Crystal record: Ta2Co3NiSi6 (R3m)

Ta2Co3NiSi6 was modelled from V2Co3NiSi6 (R3m; itself made from CoSi2 by substitution) by replacing V by Ta.

How was it computed?
We optimised the atoms and lattice with plane-wave r2SCAN in VASP, keeping the symmetry. For comparison we relaxed it with PBEsol (VASP) and the machine-learned potential MACE-MPA-0.

Computing times, on virtual CPUs of a shared AMD EPYC server
Method | k-points | One run
r2SCAN (VASP) | 9×9×9 | 3.3 min on 16 CPUs
PBEsol (VASP) | 9×9×9 | 2.3 min on 8 CPUs
mBEEF (VASP) | 9×9×9 | 7.7 min on 6 CPUs
MACE-MPA-0 | n/a | under 1 s on 1 CPU
One run is the wall time to compute the 12-atom cell from scratch, at fixed geometry with those k-points, plus any analysis of its bands, orbitals and charges, which differs between methods.

The properties listed below are for a state with no moment on Co or Ni. The density of states is a broadened average over interpolated bands, and can be 20% or more from the value at the Fermi level itself.

Where are the atoms?
data_Ta2Co3NiSi6
_symmetry_space_group_name_H-M 'R3m'
_symmetry_Int_Tables_number 160
_cell_length_a 3.831
_cell_length_b 3.831
_cell_length_c 39.113
_cell_angle_alpha 90
_cell_angle_beta 90
_cell_angle_gamma 120
loop_
_atom_site_label
_atom_site_fract_x
_atom_site_fract_y
_atom_site_fract_z
Si1 0 0 0.0629
Si2 0 0 0.6892
Si3 0 0 0.8062
Si4 0 0 0.4336
Si5 0 0 0.3161
Si6 0 0 0.9425
Ta1 0 0 0.5672
Ta2 0 0 0.1824
Co1 0 0 0.747
Co2 0 0 0.4924
Co3 0 0 0.2578
Ni1 0 0 0.0027

What does the calculation predict?
Method | Formation energy (eV/atom) | Volume per atom (Å³) | Bulk modulus (GPa) | Density of states within 0.4 eV of E_F (states/eV per atom)
r2SCAN | −0.318 | 13.81 | n/a | 0.33
PBEsol | −0.433 | 13.73 | n/a | 0.36
MACE-MPA-0 | −0.326 | 14.11 | 181 | n/a

It has no band gap in r2SCAN, and the states at the Fermi level are mainly Co d and Ta d.

What is known of its stability?
At 0 K, MACE-MPA-0 finds no imaginary vibration in a supercell of 48 atoms.